Crystal record: CaScTaCu2 (I-4m2)

CaScTaCu2 was modelled from CaScTaIr2 (I-4m2) by replacing Ir by Cu. Relaxed with PBEsol (VASP) in place of PBEsol (our DFT code), this cell has proportions that differ by 8%, so its geometry is uncertain.

Method
Structure relaxed by r2SCAN in our DFT code. Relaxed separately: the hybrid HSE06 (our DFT code).

Computing times, on virtual CPUs of a shared AMD EPYC server
Method | k-points | One run
r2SCAN (our DFT code) | 9×9×9 | 52 s on 1 CPU
rSCAN (VASP) | 9×9×9 | not given
HISS (our DFT code) | 9×9×9 | 73 s on 8 CPUs
HSE06 (our DFT code) | 9×9×9 | 76 s on 8 CPUs
One run is the wall time to compute the 5-atom cell from scratch, at fixed geometry with those k-points, plus any analysis of its bands, orbitals and charges, which differs between methods.

The plasma energy is the unscreened one, from the bands' slopes on the Fermi surface, which was sampled on a fine grid of its own, and not on the k-mesh. It is not the plasmon's energy, which is shifted by transitions between bands. Among metals that have been measured, Drude fits to optical data mostly come within 10% of such values for simple and noble metals. They are up to about 40% lower for transition metals and their compounds, and lower still for strongly correlated ones. The mean over directions is a root mean square. Spin-orbit coupling can matter with Ta: in tests on metals with 5d elements, it lowered the plasma energy by 5% typically and 17% at most. The resistivity is only the part that phonons cause in a perfect, ordered crystal, by the Boltzmann equation with harmonic phonons and no thermal expansion. In tests, half of 74 compounds measured 1.1 to 2 times r2SCAN's value, or 1.2 to 2.1 times PBEsol's, in part from their defects. A quarter measured more, carbides often several times as much, and a few about a third less than was computed. Spin-orbit coupling is left out, and can matter with Ta: in tests with Ta, W, Re, Ir and Pt, leaving it out put the resistivity 4 to 36% low. With a mean free path under about 3 nm a real metal's resistivity begins to saturate. That is left out, and may be why PBEsol puts titanium's and vanadium's about 25% high. Vanadium's is 60% high in r2SCAN, which makes its coupling too strong. The mean over directions is the inverse of the mean conductivity, and is near a polycrystal's value. HSE06 tends to make a metal's bands too wide and its moments too large, so a GGA is often nearer to measurement.

Structure
The crystal is tetragonal (I-4m2). Its primitive cell in JSON:
{"lattice_angstrom": [[-4.3128, 0.0, 0.0], [0.0, 4.3128, 0.0], [2.1564, -2.1564, -5.4159]], "species": ["Ca", "Sc", "Ta", "Cu", "Cu"], "fractional": [[0.0, 0.0, 0.0], [0.25, 0.75, 0.5], [0.75, 0.25, 0.5], [0.6091, 0.6091, 0.2183], [0.3909, 0.3909, 0.7817]]}

Properties
Property | Method and value
Formation energy (eV/atom) | r2SCAN gives 0.254, HSE06 gives 0.331
Volume per atom (Å³) | r2SCAN gives 20.15, HSE06 gives 20.79
Resistivity from phonons at 300 K (mean over directions), in μΩ cm | r2SCAN gives 163.0
Drude plasma energy (mean over directions), in eV | r2SCAN gives 2.21

It has no band gap in r2SCAN. It has none in HISS or HSE06 either. In VASP, PBEsol gives a Drude plasma energy (mean over directions) of 2.49 eV (while in our DFT code it gives 2.22 eV).

Stability
At 0 K, r2SCAN finds no imaginary vibration in a supercell of 135 atoms. In r2SCAN it is unstable against its elements.